MgNi2In4 (R-3m)

The starting structure is a calculated one from the Alexandria database (agm006036679).

The geometry is from r2SCAN (our DFT code, 500 eV cutoff) under symmetry constraints. Single-point runs followed with the hybrid HSE06 (our DFT code). Values from PBEsol (our DFT code) and the machine-learned potential MACE-MPA-0 follow a separate relaxation.

Computing times, on virtual CPUs of a shared AMD EPYC server
Method | k-points | One run
r2SCAN (our DFT code) | 11×11×11 | 2 min on 1 CPU
r2SCAN (VASP) | 11×11×11 | not given
PBEsol (our DFT code) | 11×11×11 | 70 s on 1 CPU
OFR2 (VASP) | 11×11×11 | not given
r2SCAN (our DFT code, second run) | 11×11×11 | 64 s on 1 CPU
HSE06 (our DFT code) | 10×10×10 | 52 s on 16 CPUs
HSE12s (our DFT code) | 10×10×10 | 61 s on 16 CPUs
MACE-MPA-0 | n/a | under 1 s on 1 CPU
One run is the wall time to compute the 7-atom cell from scratch, at fixed geometry with those k-points, plus any analysis of its bands, orbitals and charges, which differs between methods.

The properties listed below are for a state with no moment on Ni. HSE06 tends to make a metal's bands too wide and its moments too large, so a GGA is often nearer to measurement. The density of states is a broadened average over interpolated bands, and can be 20% or more from the value at the Fermi level itself.

Formation energy (eV/atom): r2SCAN gives −0.132, PBEsol gives −0.107, MACE-MPA-0 gives −0.092
Volume per atom (Å³): r2SCAN gives 20.72, PBEsol gives 20.33, MACE-MPA-0 gives 21.42
Bulk modulus (GPa): PBEsol gives 68, MACE-MPA-0 gives 54
Density of states at E_F (states/eV per atom): r2SCAN gives 0.45, HSE06 gives 0.38, PBEsol gives 0.47
Shear modulus (GPa): PBEsol gives 29, MACE-MPA-0 gives 25
Debye temperature from elasticity (K): PBEsol gives 248, MACE-MPA-0 gives 233
Highest phonon at Γ (cm⁻¹): PBEsol gives 264, MACE-MPA-0 gives 252

It has no band gap in r2SCAN, and the states at the Fermi level are mainly In p and Ni d. It has none in HSE06 or HSE12s either.

At 0 K, PBEsol finds no imaginary vibration at the zone centre.

{"space_group": "R-3m (No. 166, hexagonal axes)", "abc_angstrom": [4.32, 4.32, 26.925], "angles": [90, 90, 120], "sites": [["Mg", "3a", 0, 0, 0], ["Ni", "6c", 0, 0, 0.0984], ["In", "6c", 0, 0, 0.199], ["In", "6c", 0, 0, 0.4007]]}